Relaxed structures from a DFT study of Na on Hf's site in HfO2 (Pca21)

They can include metastable forms and reference structures, such as a clean host or a free molecule. Learned potentials proposed many of the starting structures, and made any amorphous part.

A periodic cell (Hf31NaO64, charge -2, net moment 1 μB), relaxed in DD-RSH-CAM:
96
Lattice="10.4923 0 0 5.2462 -10.0601 0 5.2462 0 -10.1175" pbc="T T T"
Hf 15.895 -8.892 -10.113
Hf 13.272 -6.24 -10.104
Hf 18.473 -6.156 -10.082
Hf 10.639 -3.838 -10.108
Hf 15.882 -3.845 -10.075
Hf 13.299 -1.151 -10.104
Na 10.686 -8.938 -10.03
O 14.521 -9.883 -8.874
O 9.275 -4.857 -8.87
O 11.853 -0.204 -8.877
O 19.648 -9.955 -8.795
O 11.905 -5.221 -8.849
O 17.14 -5.21 -8.824
O 14.539 -4.875 -8.834
O 6.706 -0.288 -8.753
O 16.465 -7.887 -8.323
O 8.575 -7.185 -8.305
O 13.848 -7.235 -8.321
O 5.945 -2.873 -8.284
O 11.207 -2.868 -8.311
O 13.848 -2.251 -8.34
O 8.61 -2.208 -8.309
O 11.246 -7.864 -8.025
Hf 12.898 -8.903 -7.579
Hf 18.221 -8.912 -7.63
Hf 10.317 -6.223 -7.554
Hf 15.564 -6.225 -7.57
Hf 12.947 -3.87 -7.579
Hf 7.698 -3.839 -7.568
Hf 10.313 -1.176 -7.605
Hf 5.076 -1.127 -7.618
O 11.728 -0.191 -6.362
O 9.095 -9.852 -6.298
O 14.346 -9.89 -6.342
O 6.44 -5.202 -6.311
O 11.701 -5.22 -6.289
O 14.314 -4.858 -6.319
O 9.066 -4.839 -6.308
O 6.452 -0.19 -6.277
O 7.169 -7.877 -5.814
O 15.033 -7.194 -5.772
O 12.409 -2.856 -5.775
O 7.164 -2.845 -5.781
O 4.527 -2.167 -5.796
O 9.792 -2.176 -5.789
O 9.795 -7.175 -5.724
O 12.466 -7.937 -5.646
Hf 15.932 -8.895 -5.088
Hf 5.414 -3.821 -5.073
Hf 8.053 -1.161 -5.052
Hf 13.292 -1.161 -5.053
Hf 10.667 -8.878 -5.037
Hf 8.044 -6.221 -5.041
Hf 13.279 -6.209 -5.029
Hf 10.663 -3.841 -5.029
O 9.294 -9.898 -3.79
O 14.537 -9.859 -3.826
O 6.678 -5.184 -3.792
O 11.919 -5.205 -3.763
O 9.293 -4.846 -3.782
O 14.543 -4.835 -3.815
O 6.666 -0.196 -3.777
O 11.891 -0.151 -3.848
O 5.965 -7.846 -3.322
O 8.598 -7.213 -3.271
O 5.946 -2.847 -3.264
O 3.326 -2.178 -3.257
O 8.588 -2.195 -3.292
O 11.197 -7.891 -3.217
O 13.847 -7.183 -3.201
O 11.199 -2.847 -3.237
Hf 5.107 -6.163 -2.602
Hf 7.658 -8.88 -2.475
Hf 12.959 -8.905 -2.53
Hf 10.309 -6.212 -2.514
Hf 7.702 -3.825 -2.512
Hf 12.929 -3.83 -2.488
Hf 5.072 -1.161 -2.514
Hf 10.335 -1.126 -2.485
O 14.226 -10.003 -1.361
O 1.354 -0.335 -1.356
O 9.111 -9.841 -1.261
O 6.386 -5.203 -1.257
O 9.035 -4.864 -1.259
O 3.81 -4.844 -1.27
O 6.425 -0.149 -1.268
O 11.671 -5.205 -1.239
O 7.228 -7.802 -0.83
O 4.507 -7.173 -0.782
O 12.494 -7.883 -0.712
O 9.844 -7.176 -0.703
O 1.922 -2.906 -0.663
O 7.136 -2.845 -0.74
O 4.518 -2.168 -0.737
O 9.78 -2.204 -0.733
Hf 2.748 -1.136 -0.004

A periodic cell (Hf31NaO64, charge +1, net moment 2 μB), relaxed in DD-RSH-CAM:
96
Lattice="10.4923 0 0 5.2462 -10.0601 0 5.2462 0 -10.1175" pbc="T T T"
Na 10.522 -9.221 -10.082
Hf 10.645 -3.856 -10.108
Hf 15.886 -3.793 -10.09
Hf 13.269 -1.157 -10.099
Hf 13.367 -6.064 -10.037
Hf 18.351 -6.147 -9.999
O 14.547 -9.884 -8.877
O 11.842 -0.181 -8.882
O 19.62 -9.977 -8.764
O 11.853 -5.259 -8.818
O 17.094 -5.177 -8.793
O 14.514 -4.867 -8.827
O 9.208 -4.795 -8.844
O 6.702 -0.205 -8.796
O 16.513 -7.813 -8.386
O 13.813 -7.252 -8.36
O 8.707 -7.238 -8.426
O 11.19 -2.878 -8.339
O 5.947 -2.832 -8.299
O 13.83 -2.262 -8.337
O 8.586 -2.152 -8.298
O 11.173 -7.959 -7.704
Hf 13.01 -8.984 -7.584
Hf 18.214 -8.918 -7.633
Hf 7.672 -3.782 -7.557
Hf 10.33 -1.192 -7.6
Hf 5.071 -1.126 -7.604
Hf 15.55 -6.226 -7.528
Hf 10.236 -6.088 -7.494
Hf 12.915 -3.84 -7.539
O 11.735 -0.18 -6.377
O 14.364 -9.89 -6.337
O 9.105 -9.838 -6.293
O 6.409 -5.193 -6.305
O 11.659 -5.184 -6.256
O 14.28 -4.867 -6.307
O 9.031 -4.84 -6.307
O 6.492 -0.213 -6.292
O 7.142 -7.859 -5.849
O 12.409 -7.873 -5.799
O 15.001 -7.211 -5.776
O 7.154 -2.849 -5.76
O 12.381 -2.839 -5.786
O 4.518 -2.165 -5.817
O 9.785 -2.181 -5.791
O 9.74 -7.147 -5.703
Hf 10.666 -8.869 -5.095
Hf 15.923 -8.9 -5.091
Hf 5.403 -3.806 -5.072
Hf 13.297 -1.182 -5.084
Hf 8.012 -6.229 -5.023
Hf 13.257 -6.187 -5.015
Hf 10.648 -3.816 -4.978
Hf 8.046 -1.167 -5.044
O 11.893 -0.18 -3.886
O 9.268 -9.878 -3.798
O 14.534 -9.863 -3.83
O 6.643 -5.18 -3.799
O 9.27 -4.855 -3.769
O 14.527 -4.804 -3.793
O 6.645 -0.176 -3.799
O 11.922 -5.198 -3.738
O 6.007 -7.878 -3.316
O 11.206 -7.854 -3.287
O 5.961 -2.834 -3.268
O 3.323 -2.183 -3.274
O 8.608 -2.193 -3.289
O 8.546 -7.21 -3.216
O 13.896 -7.21 -3.234
O 11.225 -2.857 -3.199
Hf 5.153 -6.148 -2.678
Hf 7.707 -8.999 -2.627
Hf 12.943 -8.898 -2.55
Hf 10.298 -6.214 -2.525
Hf 7.703 -3.81 -2.521
Hf 12.944 -3.849 -2.471
Hf 5.068 -1.175 -2.528
Hf 10.317 -1.125 -2.492
O 14.203 -9.983 -1.361
O 1.362 -0.29 -1.387
O 9.071 -9.826 -1.254
O 6.465 -5.18 -1.279
O 6.397 -0.149 -1.274
O 3.854 -5.162 -1.234
O 11.641 -5.21 -1.217
O 9.082 -4.785 -1.238
O 4.482 -2.241 -0.788
O 12.479 -7.854 -0.746
O 6.905 -7.759 -0.725
O 5.694 -7.268 -0.728
O 9.684 -7.212 -0.736
O 1.95 -2.93 -0.654
O 7.131 -2.847 -0.733
O 9.8 -2.142 -0.714
Hf 10.653 -8.883 -0.009
Hf 2.749 -1.141 -0.009

A periodic cell (Hf31NaO64, net moment 1 μB), relaxed in DD-RSH-CAM:
96
Lattice="10.4923 0 0 5.2462 -10.0601 0 5.2462 0 -10.1175" pbc="T T T"
Na 10.576 -9.155 -10.067
Hf 13.294 -6.113 -10.087
Hf 10.647 -3.848 -10.108
Hf 15.875 -3.818 -10.084
Hf 13.28 -1.149 -10.09
Hf 18.38 -6.145 -10.002
O 14.551 -9.895 -8.868
O 11.85 -0.182 -8.877
O 19.64 -9.967 -8.761
O 11.847 -5.258 -8.823
O 17.099 -5.191 -8.799
O 14.5 -4.875 -8.83
O 9.213 -4.793 -8.834
O 6.713 -0.221 -8.776
O 16.495 -7.828 -8.381
O 13.794 -7.267 -8.385
O 8.687 -7.224 -8.401
O 11.2 -2.882 -8.328
O 5.939 -2.84 -8.294
O 13.837 -2.255 -8.321
O 8.59 -2.167 -8.29
O 11.18 -7.948 -7.749
Hf 13.013 -8.988 -7.575
Hf 18.219 -8.917 -7.632
Hf 15.533 -6.229 -7.55
Hf 7.663 -3.791 -7.552
Hf 10.335 -1.204 -7.599
Hf 5.072 -1.123 -7.591
Hf 10.235 -6.085 -7.496
Hf 12.925 -3.853 -7.548
O 11.734 -0.188 -6.372
O 14.358 -9.911 -6.335
O 9.096 -9.845 -6.28
O 6.397 -5.198 -6.305
O 11.658 -5.178 -6.26
O 14.281 -4.871 -6.3
O 9.022 -4.845 -6.299
O 6.481 -0.204 -6.278
O 7.15 -7.859 -5.876
O 12.395 -7.866 -5.814
O 14.984 -7.235 -5.815
O 7.154 -2.851 -5.761
O 12.394 -2.843 -5.778
O 4.523 -2.172 -5.799
O 9.789 -2.185 -5.788
O 9.746 -7.154 -5.713
Hf 10.657 -8.871 -5.074
Hf 15.934 -8.899 -5.103
Hf 13.3 -1.18 -5.063
Hf 8.004 -6.241 -5.018
Hf 13.278 -6.197 -5.002
Hf 5.399 -3.825 -5.05
Hf 10.657 -3.815 -4.975
Hf 8.045 -1.173 -5.033
O 11.9 -0.17 -3.864
O 9.275 -9.878 -3.778
O 14.547 -9.858 -3.83
O 6.664 -5.177 -3.784
O 9.282 -4.854 -3.771
O 14.536 -4.816 -3.775
O 6.657 -0.169 -3.789
O 11.929 -5.201 -3.741
O 6.04 -7.852 -3.411
O 11.223 -7.849 -3.285
O 5.966 -2.817 -3.272
O 3.329 -2.186 -3.262
O 8.614 -2.185 -3.292
O 8.578 -7.221 -3.241
O 13.907 -7.214 -3.233
O 11.231 -2.859 -3.199
Hf 7.667 -8.959 -2.569
Hf 5.198 -6.187 -2.604
Hf 12.96 -8.895 -2.539
Hf 10.299 -6.214 -2.525
Hf 12.961 -3.861 -2.468
Hf 7.705 -3.805 -2.512
Hf 5.07 -1.165 -2.515
Hf 10.321 -1.133 -2.489
O 14.203 -10.004 -1.362
O 1.358 -0.316 -1.372
O 6.475 -5.086 -1.288
O 6.393 -0.13 -1.271
O 9.066 -9.827 -1.24
O 11.644 -5.218 -1.217
O 3.836 -5.106 -1.227
O 9.072 -4.807 -1.24
O 6.896 -7.658 -0.866
O 5.49 -7.314 -0.852
O 4.484 -2.226 -0.775
O 12.491 -7.852 -0.736
O 9.687 -7.219 -0.748
O 7.13 -2.804 -0.73
O 9.798 -2.167 -0.714
O 1.948 -2.94 -0.647
Hf 10.645 -8.88 -0.005
Hf 2.746 -1.151 -0.005
